Zr2Ta2SeSTe6 (P3m1)

Zr2Ta2SeSTe6 was modelled from ZrTaSeTe3 (P3m1; itself made from ZrTaTe4 by substitution) by making a 1 + 1 superlattice of Se and S (0001) planes (on the ordered crystal's own axes).

Structure relaxed by r2SCAN+D3(BJ) in the program VASP. Also run on that structure: the hybrid HSE06+D3(BJ) (VASP) and the hybrid M06-SX (VASP). Relaxed separately: rev-vdW-DF2 (VASP).

Computing times, on virtual CPUs of a shared Intel Xeon server
Method | k-points | One run
r2SCAN+D3(BJ) (VASP) | 10×10×1 | not given
r2SCAN+D3(BJ) (GPAW) | 10×10×1 | 3.7 min on 8 CPUs
rev-vdW-DF2 (VASP) | 10×10×1 | not given
OFR2 (VASP) | 10×10×1 | not given
r2SCAN (GPAW) | 10×10×1 | 14 min on 6 CPUs
HSE06+D3(BJ) (VASP) | 10×10×1 | not given
M06-SX (VASP) | 10×10×1 | not given
One run is the wall time to compute the 12-atom cell from scratch, at fixed geometry with those k-points, plus any analysis of its bands, orbitals and charges, which differs between methods. HSE06+D3(BJ) (VASP) takes its exact exchange from every second k-point along each axis. M06-SX (VASP) takes its exact exchange from every second k-point along each axis.

The formation energy's elemental references include the S8 molecule. HSE06+D3(BJ) tends to make a metal's bands too wide and its moments too large, so a GGA is often nearer to measurement. M06-SX tends to make a metal's bands too wide and its moments too large, so a GGA is often nearer to measurement. M06-SX is a screened hybrid meta-GGA of the Minnesota family, meant for both molecules and solids. The density of states is a broadened average over interpolated bands, and can be 20% or more from the value at the Fermi level itself. The k-mesh alone can make changes of about 3% in the density of states, so its trend here is hardly resolved.

The crystal is trigonal (P3m1). Its primitive cell in extended XYZ format, in Å:
12
Lattice="3.772 0 0 -1.886 3.2667 0 0 0 26.5129" pbc="T T T"
S 0 2.178 8.263
Se 0 2.178 21.599
Zr 0 0 6.931
Zr 0 0 20.06
Te 1.886 1.089 11.369
Te 1.886 1.089 24.702
Te 1.886 1.089 5.017
Te 1.886 1.089 18.161
Te 0 2.178 1.721
Te 0 2.178 14.902
Ta 0 0 13.139
Ta 0 0 26.469

Method | Formation energy (eV/atom) | Volume per atom (Å³) | Density of states within 0.4 eV of E_F (states/eV per atom)
r2SCAN+D3(BJ) | −0.875 | 27.22 | 0.42
HSE06+D3(BJ) | n/a | n/a | 0.35
rev-vdW-DF2 | −0.752 | 26.70 | 0.47
M06-SX | n/a | n/a | 0.32

It has no band gap in r2SCAN+D3(BJ). It has none in HSE06+D3(BJ) or M06-SX either.